Relaxed structures: HfZrCO

Films of HfZrCO with (11-20) faces were cut to different thicknesses. Each has the bulk's composition, and bare surfaces. The in-plane lattice was held at the bulk's, and all atoms relaxed.

The (11-20) surface of HfZrCO (R3m), 4.9 Å film, relaxed in PBEsol:
12
Lattice="5.6623 0 0 -1.8556 5.2988 0 0 0 16.2414" pbc="T T F"
C 0.978 1.345 6.488
Zr -0.848 2.633 6.616
Hf 0.953 5.262 6.607
O 2.765 4.033 6.69
Zr 0.062 0.031 8.121
O 3.732 1.258 8.121
Hf 1.864 2.617 8.121
C 0.067 3.99 8.121
Zr -0.848 2.633 9.626
O 2.765 4.033 9.551
Hf 0.953 5.262 9.634
C 0.978 1.345 9.753

The (11-20) surface of HfZrCO (R3m), 6.5 Å film, relaxed in PBEsol:
16
Lattice="5.6623 0 0 -1.8556 5.2988 0 0 0 17.8621" pbc="T T F"
C 0.969 1.328 6.501
Zr -0.878 2.626 6.621
Hf 2.829 0.002 6.663
O 2.794 4.007 6.698
Hf 1.819 2.62 8.048
Zr 0.08 0.023 8.095
O 3.744 1.298 8.054
C 0.063 3.993 8.081
C 0.991 1.343 9.781
Zr -0.848 2.672 9.768
O 2.816 3.947 9.808
Hf 0.891 5.269 9.814
O 3.722 1.358 11.165
Hf 1.901 2.652 11.199
Zr -1.806 5.275 11.241
C 0.041 3.978 11.361

The (11-20) surface of HfZrCO (R3m), 8.1 Å film, relaxed in PBEsol:
20
Lattice="5.6623 0 0 -1.8556 5.2988 0 0 0 19.4829" pbc="T T F"
C 0.988 1.332 6.509
Zr -0.91 2.644 6.655
O 2.803 3.994 6.688
Hf 0.983 5.298 6.66
Zr 0.079 0.029 8.029
Hf 1.827 2.623 8.041
O 3.739 1.283 8.099
C 0.063 3.99 8.084
C 0.985 1.337 9.741
Zr -0.838 2.662 9.741
O 2.814 3.974 9.741
Hf 0.876 5.278 9.741
O 3.739 1.283 11.384
Hf 1.827 2.623 11.442
C 0.063 3.99 11.399
Zr 0.079 0.029 11.453
Zr -0.91 2.644 12.828
O 2.803 3.994 12.795
Hf 0.983 5.298 12.823
C 0.988 1.332 12.974

The (11-20) surface of HfZrCO (R3m), 9.7 Å film, relaxed in PBEsol:
24
Lattice="5.6623 0 0 -1.8556 5.2988 0 0 0 21.1036" pbc="T T F"
C 0.988 1.33 6.494
Zr -0.898 2.639 6.637
Hf 2.836 0.002 6.66
O 2.804 3.997 6.692
Zr 0.086 0.029 8.049
Hf 1.821 2.623 8.041
O 3.743 1.29 8.103
C 0.065 3.994 8.096
C 0.98 1.333 9.741
Zr -0.846 2.678 9.697
Hf 0.877 5.265 9.744
O 2.817 3.963 9.767
O 3.745 1.313 11.337
Zr 0.082 0.028 11.406
Hf 1.805 2.615 11.36
C 0.052 3.983 11.362
C 0.993 1.345 13.007
O 2.816 3.94 13
Zr -0.842 2.678 13.055
Hf 0.893 5.273 13.062
O 3.732 1.348 14.411
Hf 1.908 2.652 14.443
Zr -1.825 5.288 14.467
C 0.06 3.98 14.609
